Relaxed structures: La2ScAlO6

In La2ScAlO6, every Al atom was replaced by Fe, Ga or Ru. Each began in the structure of La2ScAlO6, and the atoms and the lattice relaxed within its symmetry.

La2ScFeO6 (P4/mmm), spin-polarized, unstable to distortion according to a learned potential, relaxed in PBEsol (VASP):
{"group": "P4/mmm", "cell": {"a": 3.933, "c": 7.757}, "sites": [["Fe", "1b", 0, 0, 0.5], ["La", "2h", 0.5, 0.5, 0.2592], ["O", "2e", 0, 0.5, 0.5], ["O", "2f", 0, 0.5, 0], ["O", "2g", 0, 0, 0.2621], ["Sc", "1a", 0, 0, 0]]}

La2ScGaO6 (P4/mmm), unstable to distortion according to a learned potential, relaxed in PBEsol (VASP):
{"group": "P4/mmm", "cell": {"a": 3.971, "c": 7.818}, "sites": [["Ga", "1b", 0, 0, 0.5], ["La", "2h", 0.5, 0.5, 0.2567], ["O", "2e", 0, 0.5, 0.5], ["O", "2f", 0, 0.5, 0], ["O", "2g", 0, 0, 0.2595], ["Sc", "1a", 0, 0, 0]]}

La2ScFeO6 (P4/mmm), held on the lattice of La2ScAlO6, spin-polarized, relaxed in PBEsol (VASP):
{"group": "P4/mmm", "cell": {"a": 3.928, "c": 7.725}, "sites": [["Fe", "1b", 0, 0, 0.5], ["La", "2h", 0.5, 0.5, 0.2591], ["O", "2e", 0, 0.5, 0.5], ["O", "2f", 0, 0.5, 0], ["O", "2g", 0, 0, 0.2621], ["Sc", "1a", 0, 0, 0]]}
